Relaxed structures: Hf7C2N5

The amount of Mo in Hf7C2N5 was varied, by putting it in place of one Hf atom (site 3 of 4) in cells of 28 and 14 atoms. In each cell the atoms and the lattice relaxed.

Mo substituting for Hf (site 3 of 4) in Hf7C2N5 (I4/mmm), 7.14% Mo, relaxed in r2SCAN:
28
Lattice="-3.2031 3.2031 0 -3.2056 -3.2056 0 -1.6028 -1.6028 15.9871" pbc="T T T"
N -1.603 -1.603 -0.001
Hf -3.204 -0.001 0.022
N -3.206 -3.206 2.233
N -3.204 -0.001 2.232
Hf -4.807 -1.604 2.325
Hf -1.603 -1.603 2.33
Hf -3.206 -3.206 4.568
C -4.807 -1.604 4.58
C -1.603 -1.603 4.57
Hf -3.204 -0.001 4.552
Hf -4.807 -1.604 6.81
Hf -1.603 -1.603 6.816
N -3.206 -3.206 6.907
N -3.204 -0.001 6.899
N -4.807 -1.604 9.088
N -1.603 -1.603 9.138
Hf -3.206 -3.206 9.208
Hf -3.204 -0.001 9.226
Mo -4.807 -1.604 11.333
C -3.206 -3.206 11.422
C -3.204 -0.001 11.427
Hf -1.603 -1.603 11.462
Hf -3.206 -3.206 13.638
Hf -3.204 -0.001 13.63
N -1.603 -1.603 13.703
N -4.807 -1.604 13.777
Hf -1.603 -1.603 15.943
N -3.204 -0.001 15.985

Mo substituting for Hf (site 3 of 4) in Hf7C2N5 (I4/mmm), 7.14% Mo, relaxed in PBEsol:
28
Lattice="-3.186 3.186 0 -3.1883 -3.1883 0 -1.5941 -1.5941 15.8649" pbc="T T T"
Hf -3.187 -0.001 0.014
N -3.188 -3.188 2.231
N -3.187 -0.001 2.229
Hf -4.781 -1.595 2.289
Hf -1.594 -1.594 2.291
Hf -3.188 -3.188 4.538
C -4.781 -1.595 4.543
C -1.594 -1.594 4.529
Hf -3.187 -0.001 4.519
N -3.188 -3.188 6.842
Hf -4.781 -1.595 6.772
Hf -1.594 -1.594 6.783
N -3.187 -0.001 6.836
N -4.781 -1.595 9.043
Hf -3.188 -3.188 9.122
N -1.594 -1.594 9.077
Hf -3.187 -0.001 9.137
C -3.188 -3.188 11.334
Mo -4.781 -1.595 11.288
C -3.187 -0.001 11.335
Hf -1.594 -1.594 11.361
Hf -3.188 -3.188 13.546
Hf -3.187 -0.001 13.54
N -4.781 -1.595 13.641
N -1.594 -1.594 13.591
Hf -1.594 -1.594 15.827
N -3.188 -3.188 15.858
N -3.187 -0.001 15.857

Mo substituting for Hf (site 3 of 4) in Hf7C2N5 (I4/mmm), 14.3% Mo, relaxed in r2SCAN:
14
Lattice="0 -3.1907 0 -3.1907 0 0 1.5953 -1.5953 -15.9601" pbc="T T T"
Hf -1.595 -1.595 -15.95
N -1.595 -1.595 -13.749
Hf 0 -3.191 -13.637
C 0 -3.191 -11.378
Hf -1.595 -1.595 -11.44
Hf 0 -3.191 -9.173
N -1.595 -1.595 -9.054
N 0 -3.191 -6.856
Hf -1.595 -1.595 -6.723
C -1.595 -1.595 -4.558
Mo 0 -3.191 -4.538
Hf -1.595 -1.595 -2.394
N 0 -3.191 -2.23
N -1.595 -1.595 -0.04

Mo substituting for Hf (site 3 of 4) in Hf7C2N5 (I4/mmm), 14.3% Mo, relaxed in PBEsol:
14
Lattice="0 -3.1732 0 -3.1732 0 0 1.5866 -1.5866 -15.8285" pbc="T T T"
N -1.587 -1.587 -13.614
Hf 0 -3.173 -13.549
C 0 -3.173 -11.297
Hf -1.587 -1.587 -11.323
Hf 0 -3.173 -9.067
N -1.587 -1.587 -8.99
N 0 -3.173 -6.78
Hf -1.587 -1.587 -6.684
Mo 0 -3.173 -4.508
C -1.587 -1.587 -4.517
Hf -1.587 -1.587 -2.352
N 0 -3.173 -2.247
Hf 0 -3.173 -0.011
N -1.587 -1.587 -0.032
